Relaxed structures: Cs2BaSn2Te4

One point defect at a time was put into Cs2BaSn2Te4: Te vacancy (7-fold site); Sn-on-Te antisite (7-fold site); Ba interstitial. The perfect cell has 27 atoms. Its lattice was held, and the atoms relaxed.

Cs2BaSn2Te4 (C2/m), relaxed in r2SCAN+D3(BJ)-ATM:
{"group": "C2/m", "cell": {"a": 19.463, "b": 4.53, "c": 9.733, "beta": 118.26}, "sites": [["Ba", "2a", 0, 0, 0], ["Cs", "4i", 0.1159, 0, 0.5417], ["Sn", "4i", 0.2032, 0.5, 0.0501], ["Te", "4i", 0.0504, 0.5, 0.7902], ["Te", "4i", 0.197, 0, 0.2491]]}

A neutral Te vacancy (7-fold site) in Cs2BaSn2Te4 (C2/m), 27-atom cell, relaxed in HSE06:
26
Lattice="-4.5412 0 8.6713 -9.8486 -6.8461 0.0179 9.8486 -6.8461 -0.0179" pbc="T T T"
Ba -9.875 -6.846 0.097
Sn -5.929 -8.763 0.228
Sn -5.929 -4.93 0.228
Sn 3.628 -6.846 0.442
Te -1.902 -11.281 1.845
Te -1.902 -2.411 1.845
Te 2.627 -9.045 2.058
Te -7.1 -6.846 2.123
Te 2.627 -4.647 2.058
Cs -4.608 -9.274 3.919
Cs 5.385 -6.846 3.907
Cs -4.608 -4.418 3.919
Cs -0.082 -9.17 4.808
Cs -9.969 -6.846 4.82
Cs -0.082 -4.522 4.808
Te -7.338 -9.107 6.592
Te -7.338 -4.585 6.592
Te 2.582 -6.846 6.66
Te -2.602 -11.508 6.837
Te -2.642 -6.846 6.762
Te -2.602 -2.184 6.837
Sn 1.519 -9.111 8.338
Sn 1.519 -4.581 8.338
Sn -7.937 -6.846 8.43
Ba -4.466 -9.174 8.536
Ba -4.466 -4.518 8.536

A neutral Te vacancy (7-fold site) in Cs2BaSn2Te4 (C2/m), 27-atom cell, relaxed in PBEsol:
26
Lattice="-4.4628 0 8.5018 -9.6081 -6.733 0.0546 9.6081 -6.733 -0.0546" pbc="T T T"
Ba -9.638 -6.733 0.125
Sn -5.774 -8.682 0.291
Sn -5.774 -4.784 0.291
Sn 3.6 -6.733 0.412
Te -1.875 -11.104 1.845
Te -1.875 -2.362 1.845
Te 2.605 -8.95 2.042
Te 2.605 -4.516 2.042
Te -6.93 -6.733 2.181
Cs 5.28 -6.733 3.814
Cs -4.436 -9.086 3.889
Cs -4.436 -4.38 3.889
Cs -0.13 -9.026 4.669
Cs -0.13 -4.44 4.669
Cs -9.788 -6.733 4.754
Te -7.199 -8.957 6.412
Te 2.468 -6.733 6.418
Te -7.199 -4.509 6.412
Te -2.588 -6.733 6.589
Te -2.592 -11.283 6.672
Te -2.592 -2.183 6.672
Sn 1.399 -8.967 8.127
Sn 1.399 -4.499 8.127
Sn -7.759 -6.733 8.292
Ba -4.417 -8.997 8.391
Ba -4.417 -4.469 8.391

A neutral Te vacancy (7-fold site) in Cs2BaSn2Te4 (C2/m), 27-atom cell, relaxed in r2SCAN:
26
Lattice="-4.5606 0 8.6715 -9.8201 -6.848 0.0549 9.8201 -6.848 -0.0549" pbc="T T T"
Ba -9.848 -6.848 0.126
Sn -5.911 -8.786 0.274
Sn -5.911 -4.91 0.274
Sn 3.639 -6.848 0.44
Te -1.909 -11.291 1.851
Te -1.909 -2.405 1.851
Te 2.629 -9.052 2.076
Te 2.629 -4.644 2.076
Te -7.079 -6.848 2.173
Cs -4.565 -9.266 3.95
Cs 5.387 -6.848 3.892
Cs -4.565 -4.43 3.95
Cs -0.126 -9.174 4.777
Cs -9.985 -6.848 4.829
Cs -0.126 -4.522 4.777
Te -7.348 -9.105 6.576
Te 2.536 -6.848 6.594
Te -7.348 -4.591 6.576
Te -2.631 -11.493 6.831
Te -2.653 -6.848 6.751
Te -2.631 -2.203 6.831
Sn 1.47 -9.114 8.292
Sn 1.47 -4.582 8.292
Sn -7.947 -6.848 8.445
Ba -4.497 -9.162 8.548
Ba -4.497 -4.534 8.548

A neutral Te vacancy (7-fold site) in Cs2BaSn2Te4 (C2/m), 27-atom cell, relaxed in r2SCAN+D3(BJ)-ATM:
26
Lattice="-4.5397 0 8.6096 -9.7312 -6.7955 0.0776 9.7312 -6.7955 -0.0776" pbc="T T T"
Ba -9.759 -6.795 0.146
Sn -5.849 -8.745 0.313
Sn -5.849 -4.846 0.313
Sn 3.63 -6.795 0.435
Te -1.912 -11.209 1.844
Te -1.912 -2.382 1.844
Te 2.618 -8.999 2.074
Te 2.618 -4.592 2.074
Te -7.014 -6.795 2.201
Cs -4.496 -9.176 3.949
Cs 5.346 -6.795 3.864
Cs -4.496 -4.415 3.949
Cs -0.157 -9.099 4.706
Cs -0.157 -4.492 4.706
Cs -9.926 -6.795 4.8
Te -7.306 -9.036 6.508
Te 2.487 -6.795 6.496
Te -7.306 -4.555 6.508
Te -2.632 -6.795 6.695
Te -2.623 -11.391 6.779
Te -2.623 -2.2 6.779
Sn 1.412 -9.045 8.198
Sn 1.412 -4.546 8.198
Sn -7.882 -6.795 8.396
Ba -4.493 -9.077 8.5
Ba -4.493 -4.514 8.5

A neutral Sn-on-Te antisite (7-fold site) in Cs2BaSn2Te4 (C2/m), 27-atom cell, spin-polarized, relaxed in HSE06:
27
Lattice="-4.5412 0 8.6713 -9.8486 -6.8461 0.0179 9.8486 -6.8461 -0.0179" pbc="T T T"
Ba -9.86 -6.846 0.06
Sn -6.079 -9.063 0.376
Sn 3.722 -6.846 0.395
Sn -6.079 -4.629 0.376
Te -1.928 -11.343 1.814
Te -1.928 -2.35 1.814
Sn -1.974 -6.846 1.919
Te 2.717 -9.13 2.054
Te -7.105 -6.846 2.111
Te 2.717 -4.562 2.054
Cs 5.437 -6.846 3.904
Cs -4.481 -9.2 3.979
Cs -4.481 -4.492 3.979
Cs -0.109 -9.136 4.757
Cs -9.973 -6.846 4.789
Cs -0.109 -4.556 4.757
Te -7.278 -9.135 6.573
Te 2.6 -6.846 6.59
Te -7.278 -4.558 6.573
Te -2.603 -6.846 6.834
Te -2.62 -11.444 6.856
Te -2.62 -2.249 6.856
Sn 1.567 -9.133 8.265
Sn -8.249 -6.846 8.26
Sn 1.567 -4.559 8.265
Ba -4.498 -9.152 8.602
Ba -4.498 -4.54 8.602

A neutral Sn-on-Te antisite (7-fold site) in Cs2BaSn2Te4 (C2/m), 27-atom cell, spin-polarized, relaxed in PBEsol:
27
Lattice="-4.4628 0 8.5018 -9.6081 -6.733 0.0546 9.6081 -6.733 -0.0546" pbc="T T T"
Ba -9.624 -6.733 0.104
Sn -5.888 -8.91 0.403
Sn 3.669 -6.733 0.387
Sn -5.888 -4.556 0.403
Te -1.893 -11.144 1.822
Te -1.893 -2.322 1.822
Sn -1.898 -6.733 1.93
Te 2.656 -8.984 2.066
Te 2.656 -4.482 2.066
Te -6.922 -6.733 2.168
Cs 5.317 -6.733 3.817
Cs -4.344 -9.033 3.923
Cs -4.344 -4.433 3.923
Cs -0.159 -8.992 4.642
Cs -0.159 -4.474 4.642
Cs -9.788 -6.733 4.706
Te -7.152 -8.984 6.382
Te 2.491 -6.733 6.37
Te -7.152 -4.482 6.382
Te -2.554 -6.733 6.644
Te -2.593 -11.253 6.681
Te -2.593 -2.213 6.681
Sn 1.445 -8.98 8.068
Sn -8.067 -6.733 8.121
Sn 1.445 -4.486 8.068
Ba -4.429 -8.988 8.429
Ba -4.429 -4.478 8.429

A neutral Sn-on-Te antisite (7-fold site) in Cs2BaSn2Te4 (C2/m), 27-atom cell, spin-polarized, relaxed in r2SCAN:
27
Lattice="-4.5606 0 8.6715 -9.8201 -6.848 0.0549 9.8201 -6.848 -0.0549" pbc="T T T"
Ba -9.833 -6.848 0.095
Sn -6.047 -9.065 0.412
Sn 3.729 -6.848 0.398
Sn -6.047 -4.63 0.412
Te -1.936 -11.348 1.824
Te -1.936 -2.348 1.824
Sn -1.968 -6.848 1.915
Te 2.715 -9.132 2.076
Te 2.715 -4.564 2.076
Te -7.083 -6.848 2.167
Cs 5.427 -6.848 3.897
Cs -4.45 -9.193 4.002
Cs -4.45 -4.503 4.002
Cs -0.149 -9.144 4.734
Cs -0.149 -4.552 4.734
Cs -9.991 -6.848 4.793
Te 2.553 -6.848 6.533
Te -7.295 -9.136 6.552
Te -7.295 -4.56 6.552
Te -2.64 -11.442 6.848
Te -2.613 -6.848 6.826
Te -2.64 -2.254 6.848
Sn 1.512 -9.135 8.227
Sn 1.512 -4.561 8.227
Sn -8.265 -6.848 8.263
Ba -4.523 -9.147 8.609
Ba -4.523 -4.549 8.609

A neutral Sn-on-Te antisite (7-fold site) in Cs2BaSn2Te4 (C2/m), 27-atom cell, spin-polarized, relaxed in r2SCAN+D3(BJ)-ATM:
27
Lattice="-4.5397 0 8.6096 -9.7312 -6.7955 0.0776 9.7312 -6.7955 -0.0776" pbc="T T T"
Ba -9.742 -6.795 0.12
Sn -5.974 -8.998 0.438
Sn 3.712 -6.795 0.402
Sn -5.974 -4.593 0.438
Te -1.93 -11.261 1.821
Te -1.93 -2.329 1.821
Sn -1.96 -6.795 1.912
Te 2.692 -9.063 2.082
Te 2.692 -4.528 2.082
Te -7.01 -6.795 2.196
Cs 5.383 -6.795 3.869
Cs -4.397 -9.12 3.996
Cs -4.397 -4.471 3.996
Cs -0.175 -9.076 4.679
Cs -0.175 -4.515 4.679
Cs -9.931 -6.795 4.752
Te 2.507 -6.795 6.443
Te -7.254 -9.066 6.483
Te -7.254 -4.525 6.483
Te -2.628 -11.352 6.791
Te -2.596 -6.795 6.766
Te -2.628 -2.239 6.791
Sn 1.459 -9.063 8.14
Sn 1.459 -4.527 8.14
Sn -8.221 -6.795 8.199
Ba -4.507 -9.072 8.549
Ba -4.507 -4.519 8.549

A neutral Ba interstitial in Cs2BaSn2Te4 (C2/m), 27-atom cell, relaxed in HSE06:
28
Lattice="-4.5412 0 8.6713 -9.8486 -6.8461 0.0179 9.8486 -6.8461 -0.0179" pbc="T T T"
Sn 3.891 -6.791 0.01
Ba -0.068 -4.529 0.068
Sn -6.288 -9.254 0.521
Sn -6.026 -4.581 0.602
Te -2.186 -2.266 1.6
Te -1.931 -6.839 1.878
Te 2.807 -4.863 1.904
Te -1.52 -11.364 1.99
Te 2.905 -8.852 2.008
Te -7.981 -8.074 2.534
Ba -8.172 -4.865 3.192
Cs 5.533 -6.744 3.801
Cs -4.107 -4.465 3.934
Cs -4.461 -9.248 4.002
Cs 0.078 -4.215 4.54
Cs -0.098 -8.533 4.837
Cs -10.352 -7.046 5.223
Te 2.728 -6.263 6.336
Te -7.244 -4.745 6.487
Te -2.749 -6.725 6.718
Te -7.302 -9 6.768
Te -2.721 -2.407 6.863
Te -2.483 -11.343 7
Sn 1.229 -9.519 8.175
Sn -8.322 -6.804 8.4
Sn 1.805 -4.5 8.354
Ba 5.218 -6.915 8.507
Ba -4.448 -8.999 8.641

A neutral Ba interstitial in Cs2BaSn2Te4 (C2/m), 27-atom cell, relaxed in PBEsol:
28
Lattice="-4.4628 0 8.5018 -9.6081 -6.733 0.0546 9.6081 -6.733 -0.0546" pbc="T T T"
Sn 3.893 -6.671 0.018
Ba -0.024 -4.405 0.148
Sn -6.027 -9.114 0.509
Sn -5.982 -4.569 0.588
Te -2.085 -2.153 1.661
Te -1.558 -11.154 1.938
Te -1.899 -6.719 1.883
Te 2.827 -8.725 2.01
Te 2.795 -4.783 1.962
Te -7.752 -7.966 2.525
Ba -8.054 -4.782 3.209
Cs 5.409 -6.632 3.776
Cs -4.081 -4.376 3.834
Cs -4.316 -9.056 3.914
Cs -0.009 -4.23 4.469
Cs -0.17 -8.488 4.73
Cs -10.116 -6.977 5.064
Te 2.564 -6.36 6.2
Te -7.069 -4.602 6.393
Te -7.151 -8.846 6.531
Te -2.669 -6.553 6.569
Te -2.451 -11.1 6.684
Te -2.662 -2.37 6.69
Sn 1.14 -9.318 8.069
Sn 1.681 -4.432 8.102
Sn -8.207 -6.683 8.235
Ba 5.131 -6.74 8.291
Ba -4.375 -8.814 8.441

A neutral Ba interstitial in Cs2BaSn2Te4 (C2/m), 27-atom cell, relaxed in r2SCAN:
28
Lattice="-4.5606 0 8.6715 -9.8201 -6.848 0.0549 9.8201 -6.848 -0.0549" pbc="T T T"
Sn 3.918 -6.784 0.027
Ba -0.057 -4.525 0.088
Sn -6.236 -9.262 0.543
Sn -6.05 -4.59 0.618
Te -2.16 -2.254 1.649
Te -1.94 -6.845 1.892
Te 2.82 -4.858 1.932
Te -1.557 -11.363 1.97
Te 2.885 -8.85 2.029
Te -7.91 -8.057 2.568
Ba -8.188 -4.853 3.235
Cs 5.538 -6.74 3.807
Cs -4.152 -4.481 3.941
Cs -4.429 -9.262 4.013
Cs 0.006 -4.248 4.53
Cs -0.118 -8.58 4.832
Cs -10.347 -7.075 5.191
Te 2.698 -6.299 6.281
Te -7.264 -4.715 6.514
Te -7.321 -8.989 6.739
Te -2.735 -6.713 6.719
Te -2.503 -11.328 6.931
Te -2.738 -2.406 6.854
Sn 1.18 -9.508 8.203
Sn 1.746 -4.513 8.273
Sn -8.363 -6.809 8.415
Ba 5.193 -6.903 8.467
Ba -4.473 -8.992 8.624

A neutral Ba interstitial in Cs2BaSn2Te4 (C2/m), 27-atom cell, relaxed in r2SCAN+D3(BJ)-ATM:
28
Lattice="-4.5397 0 8.6096 -9.7312 -6.7955 0.0776 9.7312 -6.7955 -0.0776" pbc="T T T"
Sn 3.916 -6.732 0.039
Ba -0.039 -4.474 0.121
Sn -6.131 -9.193 0.553
Sn -6.017 -4.575 0.623
Te -2.137 -2.216 1.669
Te -1.586 -11.271 1.941
Te -1.941 -6.791 1.89
Te 2.85 -8.777 2.035
Te 2.822 -4.816 1.951
Te -7.82 -7.999 2.569
Ba -8.143 -4.809 3.239
Cs 5.492 -6.688 3.799
Cs -4.15 -4.445 3.922
Cs -4.377 -9.177 3.998
Cs -0.034 -4.244 4.489
Cs -0.145 -8.538 4.779
Cs -10.271 -7.036 5.126
Te 2.637 -6.306 6.208
Te -7.202 -4.659 6.482
Te -7.276 -8.918 6.659
Te -2.707 -6.643 6.671
Te -2.495 -11.229 6.831
Te -2.708 -2.391 6.799
Sn 1.141 -9.426 8.145
Sn 1.685 -4.484 8.166
Sn -8.335 -6.76 8.353
Ba 5.145 -6.837 8.376
Ba -4.456 -8.911 8.553
